Relaxed structures: NaBaZrNbO6

In NaBaZrNbO6, every Nb atom was replaced by Ta or Bi. Each began in the structure of NaBaZrNbO6, and the atoms and the lattice relaxed within its symmetry.

NaBaZrNbO6 (F-43m), relaxed in LDA (VASP):
{"group": "F-43m", "cell": {"a": 8.1}, "sites": [["Ba", "4d", 0.25, 0.25, 0.75], ["Na", "4c", 0.25, 0.25, 0.25], ["Nb", "4a", 0, 0, 0], ["O", "24f", 0, 0, 0.2439], ["Zr", "4b", 0, 0, 0.5]]}

NaBaZrBiO6 (F-43m), unstable to distortion according to a learned potential, relaxed in LDA (VASP):
{"group": "F-43m", "cell": {"a": 8.258}, "sites": [["Ba", "4d", 0.25, 0.25, 0.75], ["Bi", "4a", 0, 0, 0], ["Na", "4c", 0.25, 0.25, 0.25], ["O", "24f", 0, 0, 0.2511], ["Zr", "4b", 0, 0, 0.5]]}

NaBaZrBiO6 (F-43m), held on the lattice of NaBaZrNbO6, relaxed in LDA (VASP):
{"group": "F-43m", "cell": {"a": 8.1}, "sites": [["Ba", "4d", 0.25, 0.25, 0.75], ["Bi", "4a", 0, 0, 0], ["Na", "4c", 0.25, 0.25, 0.25], ["O", "24f", 0, 0, 0.2509], ["Zr", "4b", 0, 0, 0.5]]}
